Orthorhombic CaCdZn3Se5 from first principles

CaCdZn3Se5 was derived from MgCdZn3Se5 (Imm2; itself made from CdZn4Se5 by substitution) by replacing Mg by Ca.

Our DFT code relaxed the cell in r2SCAN, with our DFT code's soft PAW datasets, plane waves to 500 eV, Gaussian smearing of 0.02 eV. That geometry also served for the hybrid HSE06 (our DFT code). A copy was also relaxed with PBEsol (our DFT code).

Computing times, on virtual CPUs of a shared AMD EPYC server
Method | k-points | One run
r2SCAN (our DFT code) | 7×7×7 | 3.3 min on 1 CPU
PBEsol (our DFT code) | 7×7×7 | 2.2 min on 1 CPU
r2SCAN+rVV10 (our DFT code) | 7×7×7 | 2.1 min on 1 CPU
HSE06 (our DFT code) | 4×4×4 | 51 s on 4 CPUs
DD-RSH-CAM (VASP) | 4×4×4 | not given
One run is the wall time to compute the 10-atom cell from scratch, at fixed geometry with those k-points, plus any analysis of its bands, orbitals and charges, which differs between methods. One run of DD-RSH-CAM (VASP) leaves out the run for its permittivity.

A machine-learned potential finds that this structure, once disturbed, distorts and gains at least 8 meV per atom.

The crystal is orthorhombic (Imm2). Its primitive cell in fractional coordinates:
a, b, c = 4.15, 4.15, 15.432 Å; α, β, γ = 97.73°, 82.27°, 90°
Ca 0.7018 0.2982 0.5964
Zn 0.8982 0.1018 0.2036
Zn 0.3088 0.6912 0.3824
Zn 0.0947 0.9053 0.8105
Se 0.7637 0.7363 0.4726
Se 0.1399 0.3601 0.7203
Se 0.5502 0.9498 0.8995
Se 0.9427 0.5573 0.1147
Se 0.3535 0.1465 0.2929
Cd 0.4965 0.5035 0.0071

At 0 K, r2SCAN finds a vibration that is very soft or unstable.

Band gap (eV): r2SCAN gives 1.64, HSE06 gives 2.15, PBEsol gives 1.08
Formation energy (eV/atom): r2SCAN gives −1.020, PBEsol gives −0.821
Volume per atom (Å³): r2SCAN gives 26.10, PBEsol gives 25.55
Harmonic-mean electron mass (m_e): r2SCAN gives 0.153, PBEsol gives 0.118
Harmonic-mean hole mass (m_e): r2SCAN gives 0.79, PBEsol gives 0.71

In r2SCAN the gap is nearly direct; the valence edge is mainly Se p; the conduction edge is mainly Zn s and Se s. The hybrid DD-RSH-CAM in the program VASP disagrees on the band gap, giving 2.87 eV.